Relaxed structures: YPdAs

In YPdAs, every Pd atom was replaced by Ni, Ag or Pt. Each began in the structure of YPdAs, and the atoms and the lattice relaxed within its symmetry.

YPdAs (P63mc), relaxed in WC (GPAW):
{"group": "P6_3mc", "cell": {"a": 4.294, "c": 7.289}, "sites": [["As", "2b", "1/3", "2/3", 0.7786], ["Pd", "2b", "1/3", "2/3", 0.2206], ["Y", "2a", 0, 0, 0.0004]]}

YPdAs (P63mc), relaxed in TPSS (VASP):
{"group": "P6_3mc", "cell": {"a": 4.332, "c": 7.321}, "sites": [["As", "2b", "1/3", "2/3", 0.7745], ["Pd", "2b", "1/3", "2/3", 0.2252], ["Y", "2a", 0, 0, 0.4999]]}

YPdAs (P63mc), relaxed in mBEEF (VASP):
{"group": "P6_3mc", "cell": {"a": 4.255, "c": 7.622}, "sites": [["As", "2b", "1/3", "2/3", 0.7611], ["Pd", "2b", "1/3", "2/3", 0.239], ["Y", "2a", 0, 0, 0.4995]]}

YPdAs (P63mc), relaxed in HSE06 (our DFT code):
{"group": "P6_3mc", "cell": {"a": 4.312, "c": 7.364}, "sites": [["As", "2b", "1/3", "2/3", 0.7772], ["Pd", "2b", "1/3", "2/3", 0.2238], ["Y", "2a", 0, 0, 0.4986]]}

YNiAs (P63/mmc), relaxed in PBEsol (our DFT code):
{"group": "P6_3/mmc", "cell": {"a": 4.0, "c": 7.643}, "sites": [["As", "2c", "1/3", "2/3", 0.25], ["Ni", "2d", "1/3", "2/3", 0.75], ["Y", "2a", 0, 0, 0]]}

YNiAs (P63/mmc), relaxed in WC (GPAW):
{"group": "P6_3/mmc", "cell": {"a": 4.009, "c": 7.643}, "sites": [["As", "2c", "1/3", "2/3", 0.25], ["Ni", "2d", "1/3", "2/3", 0.75], ["Y", "2a", 0, 0, 0]]}

YNiAs (P63/mmc), relaxed in TPSS (VASP):
{"group": "P6_3/mmc", "cell": {"a": 4.047, "c": 7.627}, "sites": [["As", "2c", "1/3", "2/3", 0.25], ["Ni", "2d", "1/3", "2/3", 0.75], ["Y", "2a", 0, 0, 0]]}

YNiAs (P63/mmc), relaxed in mBEEF (VASP):
{"group": "P6_3/mmc", "cell": {"a": 3.993, "c": 7.836}, "sites": [["As", "2c", "1/3", "2/3", 0.25], ["Ni", "2d", "1/3", "2/3", 0.75], ["Y", "2a", 0, 0, 0]]}

YNiAs (P63/mmc), relaxed in HSE06 (our DFT code):
{"group": "P6_3/mmc", "cell": {"a": 4.063, "c": 7.534}, "sites": [["As", "2c", "1/3", "2/3", 0.25], ["Ni", "2d", "1/3", "2/3", 0.75], ["Y", "2a", 0, 0, 0]]}

YAgAs (P63/mmc), unstable to distortion according to a learned potential, relaxed in WC (GPAW):
{"group": "P6_3/mmc", "cell": {"a": 4.398, "c": 7.333}, "sites": [["Ag", "2d", "1/3", "2/3", 0.75], ["As", "2c", "1/3", "2/3", 0.25], ["Y", "2a", 0, 0, 0]]}

YAgAs (P63/mmc), unstable to distortion according to a learned potential, relaxed in TPSS (VASP):
{"group": "P6_3/mmc", "cell": {"a": 4.468, "c": 7.266}, "sites": [["Ag", "2d", "1/3", "2/3", 0.75], ["As", "2c", "1/3", "2/3", 0.25], ["Y", "2a", 0, 0, 0]]}

YAgAs (P63/mmc), unstable to distortion according to a learned potential, relaxed in mBEEF (VASP) (doubtful: it relaxed to a cell whose proportions differ from the given one's by over 8%):
{"group": "P6_3/mmc", "cell": {"a": 4.307, "c": 7.929}, "sites": [["Ag", "2d", "1/3", "2/3", 0.75], ["As", "2c", "1/3", "2/3", 0.25], ["Y", "2a", 0, 0, 0]]}

YAgAs (P63/mmc), unstable to distortion according to a learned potential, relaxed in HSE06 (our DFT code):
{"group": "P6_3/mmc", "cell": {"a": 4.471, "c": 7.246}, "sites": [["Ag", "2d", "1/3", "2/3", 0.75], ["As", "2c", "1/3", "2/3", 0.25], ["Y", "2a", 0, 0, 0]]}

YPtAs (P63mc), relaxed in PBEsol (our DFT code):
{"group": "P6_3mc", "cell": {"a": 4.25, "c": 7.549}, "sites": [["As", "2b", "1/3", "2/3", 0.7692], ["Pt", "2b", "1/3", "2/3", 0.2297], ["Y", "2a", 0, 0, 0.0007]]}

YPtAs (P63mc), relaxed in WC (GPAW):
{"group": "P6_3mc", "cell": {"a": 4.264, "c": 7.535}, "sites": [["As", "2b", "1/3", "2/3", 0.7702], ["Pt", "2b", "1/3", "2/3", 0.2287], ["Y", "2a", 0, 0, 0.0007]]}

YPtAs (P63mc), relaxed in TPSS (VASP):
{"group": "P6_3mc", "cell": {"a": 4.297, "c": 7.579}, "sites": [["As", "2b", "1/3", "2/3", 0.7654], ["Pt", "2b", "1/3", "2/3", 0.2342], ["Y", "2a", 0, 0, 0]]}

YPtAs (P63mc), relaxed in mBEEF (VASP):
{"group": "P6_3mc", "cell": {"a": 4.215, "c": 7.82}, "sites": [["As", "2b", "1/3", "2/3", 0.7633], ["Pt", "2b", "1/3", "2/3", 0.2353], ["Y", "2a", 0, 0, 0.0009]]}

YPtAs (P63mc), relaxed in HSE06 (our DFT code):
{"group": "P6_3mc", "cell": {"a": 4.27, "c": 7.614}, "sites": [["As", "2b", "1/3", "2/3", 0.7664], ["Pt", "2b", "1/3", "2/3", 0.2335], ["Y", "2a", 0, 0, 0.4997]]}

YNiAs (P63mc), held on the lattice of YPdAs, relaxed in r2SCAN (our DFT code):
{"group": "P6_3mc", "cell": {"a": 4.308, "c": 7.436}, "sites": [["As", "2b", "1/3", "2/3", 0.7441], ["Ni", "2b", "1/3", "2/3", 0.2575], ["Y", "2a", 0, 0, 0.498]]}

YNiAs (P63mc), held on the lattice of YPdAs, relaxed in PBEsol (our DFT code):
{"group": "P6_3mc", "cell": {"a": 4.282, "c": 7.287}, "sites": [["As", "2b", "1/3", "2/3", 0.7362], ["Ni", "2b", "1/3", "2/3", 0.2678], ["Y", "2a", 0, 0, 0.4956]]}

YNiAs (P63mc), held on the lattice of YPdAs, relaxed in WC (GPAW):
{"group": "P6_3mc", "cell": {"a": 4.293, "c": 7.289}, "sites": [["As", "2b", "1/3", "2/3", 0.7361], ["Ni", "2b", "1/3", "2/3", 0.268], ["Y", "2a", 0, 0, 0.4955]]}

YNiAs (P63mc), held on the lattice of YPdAs, relaxed in TPSS (VASP):
{"group": "P6_3mc", "cell": {"a": 4.332, "c": 7.321}, "sites": [["As", "2b", "1/3", "2/3", 0.7385], ["Ni", "2b", "1/3", "2/3", 0.2645], ["Y", "2a", 0, 0, 0.4966]]}

YNiAs (P63mc), held on the lattice of YPdAs, relaxed in mBEEF (VASP):
{"group": "P6_3mc", "cell": {"a": 4.255, "c": 7.622}, "sites": [["As", "2b", "1/3", "2/3", 0.7469], ["Ni", "2b", "1/3", "2/3", 0.2543], ["Y", "2a", 0, 0, 0.4985]]}
